Relaxed structures: PtAuAg2

In PtAuAg2, every Pt atom was replaced by Co or Ni. Each began in the structure of PtAuAg2, and the atoms and the lattice relaxed within its symmetry.

PtAuAg2 (R3m), relaxed in HSE06:
{"group": "R3m", "cell": {"a": 2.854, "c": 28.452}, "sites": [["Ag", "3a", 0, 0, 0.4992], ["Ag", "3a", 0, 0, 0.7481], ["Au", "3a", 0, 0, 0.2502], ["Pt", "3a", 0, 0, 0.9998]]}

PtAuAg2 (R3m), relaxed in HSEsol:
{"group": "R3m", "cell": {"a": 2.821, "c": 28.085}, "sites": [["Ag", "3a", 0, 0, 0.4991], ["Ag", "3a", 0, 0, 0.7484], ["Au", "3a", 0, 0, 0.25], ["Pt", "3a", 0, 0, 0.9999]]}

CoAuAg2 (R3m), spin-polarized, unstable to distortion according to a learned potential, relaxed in r2SCAN:
{"group": "R3m", "cell": {"a": 2.828, "c": 27.736}, "sites": [["Ag", "3a", 0, 0, 0.2553], ["Ag", "3a", 0, 0, 0.5011], ["Au", "3a", 0, 0, 0.7453], ["Co", "3a", 0, 0, 0.001]]}

CoAuAg2 (R3m), spin-polarized, unstable to distortion according to a learned potential, relaxed in HSE06:
{"group": "R3m", "cell": {"a": 2.873, "c": 27.915}, "sites": [["Ag", "3a", 0, 0, 0.4991], ["Ag", "3a", 0, 0, 0.7452], ["Au", "3a", 0, 0, 0.254], ["Co", "3a", 0, 0, 0.999]]}

CoAuAg2 (R3m), spin-polarized, unstable to distortion according to a learned potential, relaxed in HSEsol:
{"group": "R3m", "cell": {"a": 2.835, "c": 27.439}, "sites": [["Ag", "3a", 0, 0, 0.499], ["Ag", "3a", 0, 0, 0.7453], ["Au", "3a", 0, 0, 0.2538], ["Co", "3a", 0, 0, 0.9991]]}

NiAuAg2 (R3m), spin-polarized, relaxed in HSEsol (doubtful):
{"group": "R3m", "cell": {"a": 2.821, "c": 27.166}, "sites": [["Ag", "3a", 0, 0, 0.2557], ["Ag", "3a", 0, 0, 0.5008], ["Au", "3a", 0, 0, 0.7449], ["Ni", "3a", 0, 0, 0.0012]]}

CoAuAg2 (R3m), held on the lattice of PtAuAg2, spin-polarized, relaxed in PBEsol:
{"group": "R3m", "cell": {"a": 2.812, "c": 28.337}, "sites": [["Ag", "3a", 0, 0, 0.4991], ["Ag", "3a", 0, 0, 0.7438], ["Au", "3a", 0, 0, 0.2555], ["Co", "3a", 0, 0, 0.9989]]}

CoAuAg2 (R3m), held on the lattice of PtAuAg2, spin-polarized, relaxed in r2SCAN:
{"group": "R3m", "cell": {"a": 2.834, "c": 28.717}, "sites": [["Ag", "3a", 0, 0, 0.2559], ["Ag", "3a", 0, 0, 0.501], ["Au", "3a", 0, 0, 0.7446], ["Co", "3a", 0, 0, 0.0011]]}

CoAuAg2 (R3m), held on the lattice of PtAuAg2, spin-polarized, relaxed in HSE06:
{"group": "R3m", "cell": {"a": 2.854, "c": 28.454}, "sites": [["Ag", "3a", 0, 0, 0.4991], ["Ag", "3a", 0, 0, 0.7451], ["Au", "3a", 0, 0, 0.2541], ["Co", "3a", 0, 0, 0.999]]}

CoAuAg2 (R3m), held on the lattice of PtAuAg2, spin-polarized, relaxed in HSEsol:
{"group": "R3m", "cell": {"a": 2.821, "c": 28.085}, "sites": [["Ag", "3a", 0, 0, 0.2548], ["Ag", "3a", 0, 0, 0.5009], ["Au", "3a", 0, 0, 0.746], ["Co", "3a", 0, 0, 0.0009]]}
